Relaxed structures: TiTaRu2

In TiTaRu2, every Ta atom was replaced by Nb, Mo or W. Each began in the structure of TiTaRu2, and the atoms and the lattice relaxed within its symmetry.

TiTaRu2 (Cmcm), relaxed in PBEsol:
{"group": "Cmcm", "cell": {"a": 6.185, "b": 8.768, "c": 4.374}, "sites": [["Ru", "8g", 0.2478, 0.125, 0.25], ["Ta", "4c", 0, 0.3739, 0.25], ["Ti", "4c", 0, 0.1239, 0.75]]}

TiTaRu2 (Cmcm), relaxed in HSE06:
{"group": "Cmcm", "cell": {"a": 6.204, "b": 8.773, "c": 4.382}, "sites": [["Ru", "8g", 0.2482, 0.125, 0.25], ["Ta", "4c", 0, 0.3737, 0.25], ["Ti", "4c", 0, 0.1236, 0.75]]}

TiTaRu2 (Cmcm), relaxed in HISS:
{"group": "Cmcm", "cell": {"a": 6.187, "b": 8.749, "c": 4.373}, "sites": [["Ru", "8g", 0.2485, 0.125, 0.25], ["Ta", "4c", 0, 0.3736, 0.25], ["Ti", "4c", 0, 0.1236, 0.75]]}

TiNbRu2 (Cmcm), relaxed in PBEsol:
{"group": "Cmcm", "cell": {"a": 6.246, "b": 8.726, "c": 4.349}, "sites": [["Nb", "4c", 0, 0.3755, 0.25], ["Ru", "8g", 0.2442, 0.1249, 0.25], ["Ti", "4c", 0, 0.1252, 0.75]]}

TiNbRu2 (Cmcm), relaxed in HSE06:
{"group": "Cmcm", "cell": {"a": 6.206, "b": 8.761, "c": 4.382}, "sites": [["Nb", "4c", 0, 0.3746, 0.25], ["Ru", "8g", 0.2465, 0.1251, 0.25], ["Ti", "4c", 0, 0.1242, 0.75]]}

TiNbRu2 (Cmcm), relaxed in HISS:
{"group": "Cmcm", "cell": {"a": 6.19, "b": 8.742, "c": 4.373}, "sites": [["Nb", "4c", 0, 0.3744, 0.25], ["Ru", "8g", 0.2468, 0.125, 0.25], ["Ti", "4c", 0, 0.1242, 0.75]]}

TiMoRu2 (Cmcm), relaxed in PBEsol:
{"group": "Cmcm", "cell": {"a": 6.579, "b": 8.363, "c": 4.154}, "sites": [["Mo", "4c", 0, 0.3979, 0.25], ["Ru", "8g", 0.2265, 0.1252, 0.25], ["Ti", "4c", 0, 0.1402, 0.75]]}

TiMoRu2 (Cmcm), relaxed in HSE06:
{"group": "Cmcm", "cell": {"a": 6.526, "b": 8.425, "c": 4.174}, "sites": [["Mo", "4c", 0, 0.3995, 0.25], ["Ru", "8g", 0.2269, 0.126, 0.25], ["Ti", "4c", 0, 0.1381, 0.75]]}

TiMoRu2 (Cmcm), relaxed in HISS:
{"group": "Cmcm", "cell": {"a": 6.486, "b": 8.405, "c": 4.176}, "sites": [["Mo", "4c", 0, 0.3994, 0.25], ["Ru", "8g", 0.2273, 0.1262, 0.25], ["Ti", "4c", 0, 0.1372, 0.75]]}

TiWRu2 (Cmcm), relaxed in PBEsol:
{"group": "Cmcm", "cell": {"a": 6.575, "b": 8.385, "c": 4.173}, "sites": [["Ru", "8g", 0.2273, 0.1254, 0.25], ["Ti", "4c", 0, 0.14, 0.75], ["W", "4c", 0, 0.3954, 0.25]]}

TiWRu2 (Cmcm), relaxed in HSE06:
{"group": "Cmcm", "cell": {"a": 6.549, "b": 8.429, "c": 4.186}, "sites": [["Ru", "8g", 0.2269, 0.1262, 0.25], ["Ti", "4c", 0, 0.1385, 0.75], ["W", "4c", 0, 0.3977, 0.25]]}

TiWRu2 (Cmcm), relaxed in HISS:
{"group": "Cmcm", "cell": {"a": 6.499, "b": 8.426, "c": 4.189}, "sites": [["Ru", "8g", 0.2274, 0.1265, 0.25], ["Ti", "4c", 0, 0.1377, 0.75], ["W", "4c", 0, 0.3979, 0.25]]}

TiMoRu2 (Cmcm), held on the lattice of TiTaRu2, relaxed in r2SCAN:
{"group": "Cmcm", "cell": {"a": 6.219, "b": 8.815, "c": 4.398}, "sites": [["Mo", "4c", 0, 0.4002, 0.25], ["Ru", "8g", 0.2326, 0.1281, 0.25], ["Ti", "4c", 0, 0.1364, 0.75]]}

TiMoRu2 (Cmcm), held on the lattice of TiTaRu2, relaxed in PBEsol:
{"group": "Cmcm", "cell": {"a": 6.185, "b": 8.768, "c": 4.374}, "sites": [["Mo", "4c", 0, 0.3994, 0.25], ["Ru", "8g", 0.232, 0.128, 0.25], ["Ti", "4c", 0, 0.1368, 0.75]]}

TiMoRu2 (Cmcm), held on the lattice of TiTaRu2, relaxed in HSE06:
{"group": "Cmcm", "cell": {"a": 6.204, "b": 8.773, "c": 4.382}, "sites": [["Mo", "4c", 0, 0.4027, 0.25], ["Ru", "8g", 0.233, 0.1286, 0.25], ["Ti", "4c", 0, 0.1353, 0.75]]}

TiMoRu2 (Cmcm), held on the lattice of TiTaRu2, relaxed in HISS:
{"group": "Cmcm", "cell": {"a": 6.187, "b": 8.748, "c": 4.373}, "sites": [["Mo", "4c", 0, 0.4026, 0.25], ["Ru", "8g", 0.2344, 0.1287, 0.25], ["Ti", "4c", 0, 0.1339, 0.75]]}
